Relaxed structures: Y2Ir4CuP3

In Y2Ir4CuP3, one P atom in 12 (4-fold site) was replaced by C, S or Te. All runs used one cell of 40 atoms, in which the atoms and the lattice relaxed.

Y2Ir4CuP3 (P-4m2), relaxed in r2SCAN:
{"group": "P-4m2", "cell": {"a": 4.042, "c": 9.799}, "sites": [["Cu", "1c", 0.5, 0.5, 0.5], ["Ir", "1a", 0, 0, 0], ["Ir", "1b", 0.5, 0.5, 0], ["Ir", "2g", 0, 0.5, 0.6337], ["P", "1d", 0, 0, 0.5], ["P", "2g", 0, 0.5, 0.8623], ["Y", "2g", 0, 0.5, 0.2565]]}

Y2Ir4CuP3 (P-4m2), relaxed in PBEsol:
{"group": "P-4m2", "cell": {"a": 4.019, "c": 9.755}, "sites": [["Cu", "1c", 0.5, 0.5, 0.5], ["Ir", "1a", 0, 0, 0], ["Ir", "1b", 0.5, 0.5, 0], ["Ir", "2g", 0, 0.5, 0.6333], ["P", "1d", 0, 0, 0.5], ["P", "2g", 0, 0.5, 0.8623], ["Y", "2g", 0, 0.5, 0.2567]]}

Y2Ir4CuP3 (P-4m2), relaxed in r2SCAN+SOC:
{"group": "P-4m2", "cell": {"a": 4.04, "c": 9.801}, "sites": [["Cu", "1c", 0.5, 0.5, 0.5], ["Ir", "1a", 0, 0, 0], ["Ir", "1b", 0.5, 0.5, 0], ["Ir", "2g", 0, 0.5, 0.6336], ["P", "1d", 0, 0, 0.5], ["P", "2g", 0, 0.5, 0.8623], ["Y", "2g", 0, 0.5, 0.2562]]}

C substituting for P (4-fold site) in Y2Ir4CuP3 (P-4m2), 1 in 12, relaxed in r2SCAN:
40
Lattice="0 8.0216 0 -8.1072 0 -0.1182 4.1954 4.0108 9.8574" pbc="T T T"
Ir -6.01 1.929 -0.031
Ir -6.01 6.088 -0.031
P -2.003 8.019 1.081
P -6.022 4.009 1.279
P -2.047 4.009 1.358
P -6.365 8.019 1.58
Y -4.043 2.032 2.41
Y -0.01 2.191 2.383
Y -0.01 5.826 2.383
Y -4.043 5.985 2.41
Ir -2.205 8.019 3.245
Ir -6.058 4.009 3.601
Ir -2.028 4.009 3.663
Ir 0.344 8.019 4.014
Cu -5.843 6.48 4.542
Cu -5.843 9.558 4.542
P -4.052 4.009 4.822
Cu -1.739 6.205 4.796
P -3.974 8.019 4.799
Cu -1.739 9.834 4.796
P 0.063 4.009 4.991
C 0.359 8.019 5.923
Ir -3.87 6.02 6.053
Ir -3.87 10.019 6.053
Ir 0.254 6.08 6.216
Ir 0.254 9.958 6.216
Y -1.882 4.009 7.149
Y 2.197 4.009 7.218
Y -1.867 8.019 7.344
Y 2.356 8.019 7.39
P -3.836 5.998 8.315
P -3.836 10.04 8.315
P 0.157 6.014 8.456
P 0.157 10.025 8.456
Ir -3.857 4.009 9.62
Ir 0.227 4.009 9.636
Ir -3.866 8.019 9.673
Ir 2.212 6.052 9.78
Ir 0.184 8.019 9.765
Ir 2.212 9.986 9.78

C substituting for P (4-fold site) in Y2Ir4CuP3 (P-4m2), 1 in 12, relaxed in PBEsol:
40
Lattice="0 7.9716 0 -8.0601 0 -0.1294 4.1854 3.9858 9.8016" pbc="T T T"
Ir -5.986 1.917 -0.041
Ir -5.986 6.05 -0.041
P -1.992 7.969 1.079
P -5.99 3.984 1.272
P -2.033 3.984 1.348
P -6.309 7.969 1.563
Y -4.007 2.027 2.386
Y -0.01 2.179 2.366
Y -0.01 5.788 2.366
Y -4.007 5.94 2.386
Ir -2.188 7.969 3.238
Ir -6.034 3.984 3.588
Ir -2.02 3.984 3.649
Ir 0.328 7.969 3.99
Cu -5.805 6.448 4.475
Cu -5.805 9.491 4.475
P -3.974 7.969 4.739
P -4.038 3.984 4.786
Cu -1.707 6.166 4.776
Cu -1.707 9.773 4.776
P 0.044 3.984 4.953
C 0.394 7.969 5.9
Ir -3.845 5.984 5.991
Ir -3.845 9.955 5.991
Ir 0.286 6.033 6.172
Ir 0.286 9.906 6.172
Y -1.86 3.984 7.103
Y 2.201 3.984 7.2
Y -1.832 7.969 7.275
Y 2.367 7.969 7.351
P -3.793 5.966 8.252
P -3.793 9.973 8.252
P 0.175 5.976 8.403
P 0.175 9.963 8.403
Ir -3.821 3.984 9.563
Ir 0.219 3.984 9.606
Ir -3.826 7.969 9.611
Ir 2.212 6.016 9.722
Ir 0.189 7.969 9.703
Ir 2.212 9.923 9.722

S substituting for P (4-fold site) in Y2Ir4CuP3 (P-4m2), 1 in 12, relaxed in r2SCAN:
{"group": "I-4m2", "cell": {"a": 8.07, "c": 19.681}, "sites": [["Cu", "8g", 0.2479, 0.2479, 0.5], ["Ir", "2c", 0, 0.5, 0.25], ["Ir", "2d", 0, 0.5, 0.75], ["Ir", "4e", 0, 0, 0.2495], ["Ir", "8h", 0.2498, 0.2502, 0.25], ["Ir", "8i", 0, 0.2504, 0.5675], ["Ir", "8i", 0, 0.2519, 0.0671], ["P", "2b", 0, 0, 0.5], ["P", "4f", 0, 0.5, 0.5008], ["P", "8i", 0, 0.2495, 0.1811], ["P", "8i", 0, 0.2496, 0.6814], ["S", "2a", 0, 0, 0], ["Y", "8i", 0, 0.2512, 0.3776], ["Y", "8i", 0, 0.2518, 0.8769]]}

S substituting for P (4-fold site) in Y2Ir4CuP3 (P-4m2), 1 in 12, relaxed in PBEsol:
{"group": "I-4m2", "cell": {"a": 8.028, "c": 19.566}, "sites": [["Cu", "8g", 0.2478, 0.2478, 0.5], ["Ir", "2c", 0, 0.5, 0.25], ["Ir", "2d", 0, 0.5, 0.75], ["Ir", "4e", 0, 0, 0.2496], ["Ir", "8h", 0.2497, 0.2503, 0.25], ["Ir", "8i", 0, 0.25, 0.5673], ["Ir", "8i", 0, 0.2506, 0.0664], ["P", "2b", 0, 0, 0.5], ["P", "4f", 0, 0.5, 0.5007], ["P", "8i", 0, 0.2496, 0.6814], ["P", "8i", 0, 0.2497, 0.1809], ["S", "2a", 0, 0, 0], ["Y", "8i", 0, 0.2513, 0.3778], ["Y", "8i", 0, 0.252, 0.8771]]}

Te substituting for P (4-fold site) in Y2Ir4CuP3 (P-4m2), 1 in 12, relaxed in r2SCAN:
{"group": "I-4m2", "cell": {"a": 8.076, "c": 19.975}, "sites": [["Cu", "8g", 0.2472, 0.2472, 0], ["Ir", "2c", 0, 0.5, 0.25], ["Ir", "2d", 0, 0.5, 0.75], ["Ir", "4e", 0, 0, 0.2495], ["Ir", "8h", 0.2497, 0.2503, 0.75], ["Ir", "8i", 0, 0.2514, 0.5671], ["Ir", "8i", 0, 0.2681, 0.0733], ["P", "2b", 0, 0, 0.5], ["P", "4f", 0, 0.5, 0.5013], ["P", "8i", 0, 0.2482, 0.1839], ["P", "8i", 0, 0.2492, 0.6806], ["Te", "2a", 0, 0, 0], ["Y", "8i", 0, 0.2447, 0.3767], ["Y", "8i", 0, 0.2552, 0.8741]]}

Te substituting for P (4-fold site) in Y2Ir4CuP3 (P-4m2), 1 in 12, relaxed in PBEsol:
{"group": "I-4m2", "cell": {"a": 8.03, "c": 19.878}, "sites": [["Cu", "8g", 0.2467, 0.2467, 0], ["Ir", "2c", 0, 0.5, 0.25], ["Ir", "2d", 0, 0.5, 0.75], ["Ir", "4e", 0, 0, 0.2499], ["Ir", "8h", 0.2497, 0.2503, 0.75], ["Ir", "8i", 0, 0.2511, 0.5666], ["Ir", "8i", 0, 0.2685, 0.0732], ["P", "2b", 0, 0, 0.5], ["P", "4f", 0, 0.5, 0.5013], ["P", "8i", 0, 0.2481, 0.184], ["P", "8i", 0, 0.2498, 0.6804], ["Te", "2a", 0, 0, 0], ["Y", "8i", 0, 0.2439, 0.3768], ["Y", "8i", 0, 0.255, 0.8742]]}

Te substituting for P (4-fold site) in Y2Ir4CuP3 (P-4m2), 1 in 12, relaxed in r2SCAN+SOC:
{"group": "I-4m2", "cell": {"a": 8.074, "c": 19.979}, "sites": [["Cu", "8g", 0.2474, 0.2474, 0], ["Ir", "2c", 0, 0.5, 0.25], ["Ir", "2d", 0, 0.5, 0.75], ["Ir", "4e", 0, 0, 0.2495], ["Ir", "8h", 0.2496, 0.2504, 0.75], ["Ir", "8i", 0, 0.2514, 0.5672], ["Ir", "8i", 0, 0.2675, 0.0733], ["P", "2b", 0, 0, 0.5], ["P", "4f", 0, 0.5, 0.5011], ["P", "8i", 0, 0.2487, 0.1839], ["P", "8i", 0, 0.2493, 0.6806], ["Te", "2a", 0, 0, 0], ["Y", "8i", 0, 0.2451, 0.3767], ["Y", "8i", 0, 0.2551, 0.8741]]}
